Crystal record: LiInNCl (R3m)

This crystal was built from CuInNCl (R3m; itself made from MgO by substitution) by replacing Cu by Li.

We optimised the atoms and lattice with plane-wave PBE+D3(BJ) in VASP, keeping the symmetry. We then ran LAK (VASP) on the result.

Computing times, on virtual CPUs of a shared server
Method | k-points | One run
PBE+D3(BJ) (VASP) | 11×11×11 | 2.3 min on 1 CPU
LAK (VASP) | 11×11×11 | 26 min on 1 CPU
One run is the wall time to compute the 4-atom cell from scratch, at fixed geometry with those k-points, plus any analysis of its bands, orbitals and charges, which differs between methods.

A machine-learned potential finds that this structure, once disturbed, distorts and gains at least 102 meV per atom.

Trigonal, R3m (No. 160, hexagonal axes), with a = 3.474 Å, c = 17.700 Å
N 3a (0, 0, 0.7602)
Cl 3a (0, 0, 0.2628)
Li 3a (0, 0, 0.0082)
In 3a (0, 0, 0.4688)

Li has 3 Cl at 2.44 and 3 N at 2.51 Å; In has 3 N at 2.14 Å.

Property | Method and value
Band gap (eV) | PBE+D3(BJ) gives 1.07, LAK gives 1.75
Formation energy (eV/atom) | PBE+D3(BJ) gives −0.725
Volume per atom (Å³) | PBE+D3(BJ) gives 15.41
Harmonic-mean electron mass (m_e) | PBE+D3(BJ) gives 0.175, LAK gives 0.230

In PBE+D3(BJ) the gap is nearly direct; the valence edge is mainly N p. Local-orbital optB88-vdW in the program SIESTA disagrees on the formation energy, giving −0.923 eV/atom.